Relaxed structures: CrFeTe2

The amount of In in CrFeTe2 was varied, by putting it in place of one Fe atom (site 3 of 3) in cells of 36 and 24 atoms. In each cell the atoms and the lattice relaxed.

In substituting for Fe (site 3 of 3) in CrFeTe2 (P3m1), 11.1% In, spin-polarized, relaxed in PBE (VASP):
{"group": "P31m", "cell": {"a": 7.164, "c": 16.941}, "sites": [["Cr", "1a", 0, 0, 0.1658], ["Cr", "1a", 0, 0, 0.6601], ["Cr", "1a", 0, 0, 0.8494], ["Cr", "2b", "1/3", "2/3", 0.1659], ["Cr", "2b", "1/3", "2/3", 0.6662], ["Cr", "2b", "1/3", "2/3", 0.8491], ["Fe", "1a", 0, 0, 0.0084], ["Fe", "1a", 0, 0, 0.335], ["Fe", "2b", "1/3", "2/3", 0.0078], ["Fe", "2b", "1/3", "2/3", 0.3299], ["Fe", "2b", "1/3", "2/3", 0.4772], ["In", "1a", 0, 0, 0.4932], ["Te", "3c", 0, 0.3297, 0.7566], ["Te", "3c", 0, 0.334, 0.08], ["Te", "3c", 0, 0.3477, 0.3981], ["Te", "3c", 0, 0.6342, 0.5758], ["Te", "3c", 0, 0.6666, 0.9353], ["Te", "3c", 0, 0.6719, 0.2528]]}

In substituting for Fe (site 3 of 3) in CrFeTe2 (P3m1), 16.7% In, spin-polarized, relaxed in PBE (VASP):
24
Lattice="4.0729 0 0 -2.0364 3.5272 0 0 0 35.5424" pbc="T T T"
Te 2.036 1.176 0.807
Cr 0 0 2.273
Te 0 2.351 3.786
Fe 0 0 4.924
Te 2.036 1.176 6.212
In 0 0 8.584
Te 0 2.351 11.141
Cr 0 0 12.567
Te 2.036 1.176 14.173
Cr 0 0 15.768
Te 0 2.351 17.248
Fe 0 0 18.484
Te 2.036 1.176 19.727
Cr 0 0 21.199
Te 0 2.351 22.682
Fe 0 0 23.971
Te 2.036 1.176 25.199
Fe 0 0 26.446
Te 0 2.351 27.745
Cr 0 0 29.222
Te 2.036 1.176 30.791
Cr 0 0 32.376
Te 0 2.351 33.859
Fe 0 0 35.094
